Relaxed structures: Co4AgAl5

In Co4AgAl5, every Al atom was replaced by Ti, Ru or Sn. Each began in the structure of Co4AgAl5, and the atoms and the lattice relaxed within its symmetry.

Co4AgAl5 (P4/mmm), spin-polarized, relaxed in PBEsol:
{"group": "P4/mmm", "cell": {"a": 2.819, "c": 15.341}, "sites": [["Ag", "1a", 0, 0, 0], ["Al", "1d", 0.5, 0.5, 0.5], ["Al", "2h", 0.5, 0.5, 0.13], ["Al", "2h", 0.5, 0.5, 0.3148], ["Co", "2g", 0, 0, 0.2207], ["Co", "2g", 0, 0, 0.4076]]}

Co4AgAl5 (P4/mmm), spin-polarized, relaxed in r2SCAN:
{"group": "P4/mmm", "cell": {"a": 2.833, "c": 15.309}, "sites": [["Ag", "1a", 0, 0, 0], ["Al", "1d", 0.5, 0.5, 0.5], ["Al", "2h", 0.5, 0.5, 0.1315], ["Al", "2h", 0.5, 0.5, 0.3143], ["Co", "2g", 0, 0, 0.2214], ["Co", "2g", 0, 0, 0.408]]}

Co4AgAl5 (P4/mmm), spin-polarized, relaxed in HSE06 (doubtful):
{"group": "P4/mmm", "cell": {"a": 2.907, "c": 14.888}, "sites": [["Ag", "1a", 0, 0, 0], ["Al", "1d", 0.5, 0.5, 0.5], ["Al", "2h", 0.5, 0.5, 0.1285], ["Al", "2h", 0.5, 0.5, 0.3138], ["Co", "2g", 0, 0, 0.2135], ["Co", "2g", 0, 0, 0.4059]]}

Co4AgAl5 (P4/mmm), spin-polarized, relaxed in HSE03 (doubtful):
{"group": "P4/mmm", "cell": {"a": 2.909, "c": 14.9}, "sites": [["Ag", "1a", 0, 0, 0], ["Al", "1d", 0.5, 0.5, 0.5], ["Al", "2h", 0.5, 0.5, 0.1284], ["Al", "2h", 0.5, 0.5, 0.3138], ["Co", "2g", 0, 0, 0.2136], ["Co", "2g", 0, 0, 0.4059]]}

Co4AgTi5 (P4/mmm), spin-polarized, relaxed in PBEsol:
{"group": "P4/mmm", "cell": {"a": 2.908, "c": 15.964}, "sites": [["Ag", "1a", 0, 0, 0], ["Co", "2g", 0, 0, 0.2225], ["Co", "2g", 0, 0, 0.407], ["Ti", "1d", 0.5, 0.5, 0.5], ["Ti", "2h", 0.5, 0.5, 0.1259], ["Ti", "2h", 0.5, 0.5, 0.3131]]}

Co4AgTi5 (P4/mmm), spin-polarized, relaxed in r2SCAN (doubtful):
{"group": "P4/mmm", "cell": {"a": 2.957, "c": 16.146}, "sites": [["Ag", "1a", 0, 0, 0], ["Co", "2g", 0, 0, 0.2223], ["Co", "2g", 0, 0, 0.4068], ["Ti", "1d", 0.5, 0.5, 0.5], ["Ti", "2h", 0.5, 0.5, 0.1255], ["Ti", "2h", 0.5, 0.5, 0.3129]]}

Co4AgRu5 (P4/mmm), spin-polarized, relaxed in r2SCAN (doubtful):
{"group": "P4/mmm", "cell": {"a": 2.656, "c": 18.27}, "sites": [["Ag", "1a", 0, 0, 0], ["Co", "2g", 0, 0, 0.213], ["Co", "2g", 0, 0, 0.4045], ["Ru", "1d", 0.5, 0.5, 0.5], ["Ru", "2h", 0.5, 0.5, 0.1213], ["Ru", "2h", 0.5, 0.5, 0.31]]}

Co4AgSn5 (P4/mmm), spin-polarized, unstable to distortion according to a learned potential, relaxed in r2SCAN (doubtful):
{"group": "P4/mmm", "cell": {"a": 3.101, "c": 17.522}, "sites": [["Ag", "1a", 0, 0, 0], ["Co", "2g", 0, 0, 0.2339], ["Co", "2g", 0, 0, 0.411], ["Sn", "1d", 0.5, 0.5, 0.5], ["Sn", "2h", 0.5, 0.5, 0.1357], ["Sn", "2h", 0.5, 0.5, 0.3195]]}

Co4AgSn5 (P4/mmm), spin-polarized, unstable to distortion according to a learned potential, relaxed in HSE06 (doubtful):
{"group": "P4/mmm", "cell": {"a": 3.357, "c": 17.461}, "sites": [["Ag", "1a", 0, 0, 0], ["Co", "2g", 0, 0, 0.2102], ["Co", "2g", 0, 0, 0.4029], ["Sn", "1d", 0.5, 0.5, 0.5], ["Sn", "2h", 0.5, 0.5, 0.1178], ["Sn", "2h", 0.5, 0.5, 0.3096]]}

Co4AgRu5 (P4/mmm), held on the lattice of Co4AgAl5, spin-polarized, relaxed in PBEsol (doubtful):
{"group": "P4/mmm", "cell": {"a": 2.819, "c": 15.341}, "sites": [["Ag", "1a", 0, 0, 0], ["Co", "2g", 0, 0, 0.2117], ["Co", "2g", 0, 0, 0.4049], ["Ru", "1d", 0.5, 0.5, 0.5], ["Ru", "2h", 0.5, 0.5, 0.1226], ["Ru", "2h", 0.5, 0.5, 0.3091]]}

Co4AgRu5 (P4/mmm), held on the lattice of Co4AgAl5, spin-polarized, relaxed in r2SCAN (doubtful):
{"group": "P4/mmm", "cell": {"a": 2.833, "c": 15.313}, "sites": [["Ag", "1a", 0, 0, 0], ["Co", "2g", 0, 0, 0.2128], ["Co", "2g", 0, 0, 0.4046], ["Ru", "1d", 0.5, 0.5, 0.5], ["Ru", "2h", 0.5, 0.5, 0.1206], ["Ru", "2h", 0.5, 0.5, 0.3098]]}

Co4AgRu5 (P4/mmm), held on the lattice of Co4AgAl5, spin-polarized, relaxed in HSE06 (doubtful):
{"group": "P4/mmm", "cell": {"a": 2.881, "c": 15.03}, "sites": [["Ag", "1a", 0, 0, 0], ["Co", "2g", 0, 0, 0.2117], ["Co", "2g", 0, 0, 0.4034], ["Ru", "1d", 0.5, 0.5, 0.5], ["Ru", "2h", 0.5, 0.5, 0.1185], ["Ru", "2h", 0.5, 0.5, 0.3086]]}

Co4AgRu5 (P4/mmm), held on the lattice of Co4AgAl5, spin-polarized, relaxed in HSE03 (doubtful):
{"group": "P4/mmm", "cell": {"a": 2.88, "c": 15.07}, "sites": [["Ag", "1a", 0, 0, 0], ["Co", "2g", 0, 0, 0.2118], ["Co", "2g", 0, 0, 0.4035], ["Ru", "1d", 0.5, 0.5, 0.5], ["Ru", "2h", 0.5, 0.5, 0.1187], ["Ru", "2h", 0.5, 0.5, 0.3086]]}
